Relaxed structures: CaGe2O5

In CaGe2O5, one O atom in 20 (site 1 of 3) was replaced by P, S or Se. All runs used one cell of 32 atoms, in which the atoms and the lattice relaxed.

CaGe2O5 (C2/c), relaxed in r2SCAN+rVV10:
{"group": "C2/c", "cell": {"a": 6.518, "b": 8.77, "c": 6.855, "beta": 112.94}, "sites": [["Ca", "4e", 0, 0.3301, 0.75], ["Ge", "4a", 0, 0, 0], ["Ge", "4e", 0, 0.3149, 0.25], ["O", "4e", 0, 0.0697, 0.75], ["O", "8f", 0.1071, 0.2015, 0.102], ["O", "8f", 0.1927, 0.4393, 0.4293]]}

P substituting for O (site 1 of 3) in CaGe2O5 (C2/c), 1 in 20, spin-polarized, relaxed in HSE06:
32
Lattice="-6.6496 0.0274 0.1441 0.4526 -4.477 6.5111 0.415 4.4545 6.498" pbc="T T T"
Ge -0.137 -0.071 0.249
O -0.803 -0.692 1.779
O -1.914 1.773 2.643
O -3.299 -0.591 2.824
Ge -1.492 0.007 3.366
O -6.395 0.712 3.948
O -1.036 -1.737 4.018
O -4.374 2.629 4.003
Ca -5.109 -1.073 4.433
Ge -2.101 -2.793 4.949
O -2.199 0.602 4.935
Ca -2.171 2.893 4.898
Ge -5.519 1.781 5.05
O -3.252 -1.759 5.827
O -4.636 0.587 6.007
O -0.008 2.585 5.95
O -1.534 -3.923 6.189
Ge -2.86 -0.015 6.538
O -1.133 -0.581 7.116
O -4.455 3.901 7.141
O -2.467 1.775 7.191
O -5.853 -2.804 7.623
Ca -3.561 -2.958 8.061
O -3.595 -0.656 8.134
Ge -3.579 2.754 8.115
Ge -0.333 -1.729 8.191
Ca -0.347 1.443 8.264
O -4.696 1.753 8.996
O 0.522 -0.594 9.211
Ge -4.239 -0.092 9.698
O -2.365 0.543 10.249
P -5.132 0.876 11.531

P substituting for O (site 1 of 3) in CaGe2O5 (C2/c), 1 in 20, spin-polarized, relaxed in PBEsol:
32
Lattice="-6.6233 0.0277 0.1395 0.4554 -4.5028 6.5138 0.4172 4.4475 6.4782" pbc="T T T"
Ge -0.141 -0.083 0.245
O -0.798 -0.726 1.78
O -1.923 1.781 2.643
O -3.311 -0.567 2.825
Ge -1.491 0.009 3.357
O -6.35 0.711 3.906
O -1.01 -1.745 4.011
O -4.321 2.621 3.993
Ca -5.097 -1.076 4.422
O -2.198 0.619 4.929
Ca -2.158 2.898 4.892
Ge -2.078 -2.813 4.954
Ge -5.487 1.78 5.039
O -3.274 -1.784 5.805
O -0.037 2.565 5.942
O -4.643 0.566 6.031
O -1.569 -3.938 6.247
Ge -2.849 -0.032 6.532
O -4.413 3.881 7.048
O -1.094 -0.604 7.072
O -2.422 1.758 7.182
O -5.79 -2.832 7.618
Ca -3.516 -3.004 8.022
O -3.569 -0.708 8.124
Ge -3.563 2.744 8.085
Ge -0.319 -1.754 8.187
Ca -0.332 1.408 8.254
O -4.685 1.75 8.991
O 0.515 -0.609 9.24
Ge -4.187 -0.117 9.704
O -2.315 0.499 10.214
P -5.166 0.874 11.497

P substituting for O (site 1 of 3) in CaGe2O5 (C2/c), 1 in 20, spin-polarized, relaxed in r2SCAN:
32
Lattice="-6.629 0.0294 0.1323 0.464 -4.4841 6.5063 0.4237 4.4582 6.491" pbc="T T T"
Ge -0.135 -0.077 0.248
O -0.797 -0.702 1.779
O -1.912 1.778 2.637
O -3.293 -0.589 2.822
Ge -1.483 0.014 3.359
O -6.364 0.726 3.919
O -1.008 -1.728 4.023
O -4.341 2.63 3.99
Ca -5.1 -1.072 4.42
Ge -2.081 -2.792 4.945
O -2.192 0.615 4.925
Ca -2.15 2.909 4.886
Ge -5.491 1.784 5.039
O -3.248 -1.759 5.81
O -0.011 2.583 5.949
O -4.628 0.585 6.014
O -1.539 -3.919 6.209
Ge -2.844 -0.014 6.525
O -1.103 -0.587 7.084
O -4.422 3.897 7.103
O -2.437 1.775 7.177
O -5.805 -2.811 7.612
Ca -3.52 -2.976 8.034
O -3.563 -0.669 8.12
Ge -3.555 2.755 8.097
Ge -0.315 -1.734 8.176
Ca -0.341 1.432 8.265
O -4.679 1.752 8.973
O 0.528 -0.603 9.218
Ge -4.208 -0.099 9.683
O -2.315 0.55 10.216
P -5.103 0.879 11.509

P substituting for O (site 1 of 3) in CaGe2O5 (C2/c), 1 in 20, spin-polarized, relaxed in r2SCAN+rVV10:
32
Lattice="-6.5903 0.0335 0.1252 0.4707 -4.4766 6.4876 0.4251 4.4491 6.4715" pbc="T T T"
Ge -0.135 -0.084 0.247
O -0.79 -0.706 1.777
O -1.905 1.778 2.624
O -3.276 -0.585 2.814
Ge -1.474 0.019 3.347
O -6.321 0.74 3.89
O -0.988 -1.713 4.02
O -4.303 2.629 3.975
Ca -5.078 -1.063 4.405
Ge -2.06 -2.783 4.931
O -2.183 0.623 4.905
Ca -2.129 2.914 4.863
Ge -5.454 1.787 5.021
O -3.233 -1.753 5.785
O -0.016 2.577 5.935
O -4.608 0.587 6.008
O -1.537 -3.908 6.206
Ge -2.823 -0.012 6.502
O -1.076 -0.59 7.044
O -4.385 3.883 7.058
O -2.408 1.77 7.154
O -5.752 -2.808 7.582
Ca -3.482 -2.978 7.997
Ge -0.3 -1.733 8.146
O -3.528 -0.672 8.093
Ge -3.527 2.749 8.067
Ca -0.336 1.42 8.249
O -4.65 1.747 8.942
O 0.532 -0.611 9.205
Ge -4.169 -0.099 9.653
O -2.275 0.557 10.166
P -5.068 0.883 11.469

S substituting for O (site 1 of 3) in CaGe2O5 (C2/c), 1 in 20, relaxed in HSE06:
32
Lattice="-6.5927 0.0408 0.1384 0.4626 -4.4193 6.4954 0.4077 4.4747 6.5377" pbc="T T T"
Ge -0.128 -0.074 0.265
O -0.8 -0.676 1.81
O -1.911 1.789 2.642
O -3.294 -0.575 2.863
Ge -1.494 0.048 3.386
O -6.329 0.772 3.959
O -1.027 -1.656 4.076
O -4.333 2.729 4.082
Ca -5.139 -1.1 4.534
Ca -2.129 2.952 4.92
Ge -2.086 -2.743 4.979
O -2.188 0.673 4.955
Ge -5.475 1.825 5.088
O -3.229 -1.703 5.859
O -4.615 0.621 6.042
O -0.007 2.642 5.996
O -1.531 -3.877 6.224
Ge -2.839 0.049 6.555
O -1.106 -0.499 7.112
O -2.458 1.845 7.226
O -4.462 3.94 7.231
O -5.806 -2.731 7.542
Ca -3.53 -2.894 8.039
Ge -0.322 -1.679 8.156
O -3.531 -0.593 8.163
Ge -3.56 2.802 8.182
Ca -0.396 1.477 8.399
O -4.667 1.773 9.051
O 0.556 -0.588 9.182
Ge -4.218 -0.011 9.71
O -2.35 0.649 10.274
S -5.184 0.883 11.508

S substituting for O (site 1 of 3) in CaGe2O5 (C2/c), 1 in 20, relaxed in r2SCAN+rVV10:
32
Lattice="-6.5379 0.0577 0.1158 0.4919 -4.3945 6.4626 0.4153 4.4888 6.5326" pbc="T T T"
Ge -0.115 -0.083 0.268
O -0.771 -0.679 1.816
O -3.271 -0.55 2.849
Ge -1.467 0.073 3.373
O -6.246 0.816 3.907
O -0.99 -1.616 4.078
O -4.268 2.751 4.077
Ca -5.091 -1.074 4.504
O -2.181 0.716 4.92
Ca -2.074 2.993 4.891
Ge -2.051 -2.714 4.967
Ge -5.415 1.847 5.076
O -3.212 -1.679 5.826
O -0.005 2.635 6.016
O -4.585 0.635 6.051
O -1.527 -3.839 6.243
Ge -2.798 0.077 6.521
O -1.043 -0.475 7.031
O -2.403 1.876 7.191
O -4.386 3.974 7.156
O -5.7 -2.693 7.475
Ca -3.455 -2.869 8.009
Ge -0.279 -1.654 8.095
O -3.439 -0.567 8.139
Ge -3.503 2.841 8.14
Ca -0.377 1.487 8.38
O -4.615 1.806 9.001
O -1.403 -2.591 9.092
O 0.582 -0.576 9.149
Ge -4.142 0.027 9.669
O -2.289 0.704 10.227
S -5.18 0.92 11.427

Se substituting for O (site 1 of 3) in CaGe2O5 (C2/c), 1 in 20, relaxed in HSE06:
32
Lattice="-6.726 -0.0911 0.1207 0.3975 -4.3907 6.445 0.5239 4.5339 6.5348" pbc="T T T"
Ge -0.148 -0.057 0.262
O -5.198 -0.531 1.218
O -1.034 -0.613 1.73
O -3.339 -0.795 2.995
Ge -1.46 0.042 3.39
O 0.264 0.691 3.783
O -4.485 2.419 3.78
O -0.855 -1.593 4.138
Ca -5.302 -1.344 4.681
Ge -2.045 -2.696 4.818
Ca -2.157 3.028 4.826
O -2.208 0.725 4.894
Ge -5.563 1.675 4.97
O -3.138 -1.725 5.838
O -1.371 -3.928 5.909
O -4.683 0.489 5.93
O 0.114 2.682 5.945
Ge -2.899 0.064 6.463
O -1.164 -0.348 7.099
O -2.649 1.907 7.121
O -6.056 -2.696 7.307
Ca -3.693 -2.952 8.112
Ge -0.434 -1.598 8.077
O -3.633 -0.633 8.056
Ca -0.493 1.609 8.282
Ge -3.632 2.727 8.322
O -1.527 -2.578 9.045
O -4.843 1.645 9.007
O 0.452 -0.515 9.175
Ge -4.529 -0.16 9.483
O -2.006 0.882 9.988
Se -4.249 0.473 11.681
